Relaxed structures: Sb3In2

Films of Sb3In2 with (10-11) faces were cut to different thicknesses. Each has the bulk's composition, and bare surfaces. The in-plane lattice was held at the bulk's, and all atoms relaxed.

The (10-11) surface of Sb3In2 (P-3m1), 7.1 Å film, relaxed in PBE (VASP):
10
Lattice="4.5193 0 0 -2.2597 9.5502 0 0 0 19.8704" pbc="T T F"
Sb 0 7.538 6.982
In 0 4.409 7.319
Sb 2.26 0.611 8.368
In 2.26 6.739 8.595
Sb 2.26 3.86 9.596
Sb 0 0.885 10.274
In 2.26 7.556 11.276
Sb 0 4.134 11.502
In 2.26 0.336 12.551
Sb 0 6.757 12.889

The (10-11) surface of Sb3In2 (P-3m1), 10.7 Å film, relaxed in PBE (VASP):
15
Lattice="4.5193 0 0 -2.2597 9.5502 0 0 0 23.4342" pbc="T T F"
Sb 0 7.714 7.01
Sb 2.26 1.05 7.533
In 0 4.197 8.103
In 2.26 7.332 8.754
Sb 0 1.074 9.427
Sb 2.26 4.784 10.293
In 0 8.811 11.091
Sb 0 3.163 11.717
In 2.26 7.066 12.343
Sb 2.26 1.542 13.141
Sb 0 5.253 14.007
In 0 8.545 14.68
In 0 2.129 15.331
Sb 2.26 5.276 15.901
Sb 2.26 8.162 16.424

The (10-11) surface of Sb3In2 (P-3m1), 14.3 Å film, relaxed in PBE (VASP):
20
Lattice="4.5193 0 0 -2.2597 9.5502 0 0 0 26.9981" pbc="T T F"
Sb 0 8.489 6.99
Sb 2.26 1.72 7.872
In 0 4.455 7.928
In 2.26 7.907 8.664
Sb 0 1.458 9.779
Sb 2.26 5.319 10.046
In 0 8.95 11.283
Sb 0 3.92 11.618
In 2.26 7.178 12.566
Sb 2.26 2.077 12.881
Sb 0 5.832 14.117
In 0 0.731 14.432
Sb 2.26 3.988 15.381
In 0 8.509 15.715
Sb 0 2.59 16.952
Sb 2.26 6.45 17.22
In 0 0.001 18.335
In 2.26 3.454 19.07
Sb 0 6.189 19.126
Sb 0 8.97 20.008
